Crystal record: LaAlO2Te (P4/mmm)

This crystal was derived from LaAlO2S (P4/mmm; itself made from LaAlO3 by substitution) by replacing S by Te.

Structure relaxed by PBE in the program GPAW. Relaxed separately: the machine-learned potential SevenNet-0.

Computing times, on virtual CPUs of a shared server
Method | k-points | One run
PBE (GPAW) | 7×7×6 | 2 min on 2 CPUs
SCAN (VASP) | 7×7×6 | not given
SevenNet-0 | n/a | under 1 s on 1 CPU
One run is the wall time to compute the 5-atom cell from scratch, at fixed geometry with those k-points, plus any analysis of its bands, orbitals and charges, which differs between methods.

A machine-learned potential finds that this structure, once disturbed, distorts and gains at least 818 meV per atom.

The crystal is tetragonal (P4/mmm). Its primitive cell in extended XYZ format, in Å:
5
Lattice="4.2039 0 0 0 4.2039 0 0 0 5.1255" pbc="T T T"
O 2.102 0 0
O 0 2.102 0
Al 0 0 0
Te 0 0 2.563
La 2.102 2.102 2.563

La has 4 Te at 2.97 Å; Al has 4 O at 2.10 and 2 Te at 2.56 Å.

Property | Method and value
Formation energy (eV/atom) | PBE gives −1.516, SevenNet-0 gives −1.486
Volume per atom (Å³) | PBE gives 18.12, SevenNet-0 gives 17.95

It has no band gap in PBE.

At 0 K, SevenNet-0 finds it unstable against strain.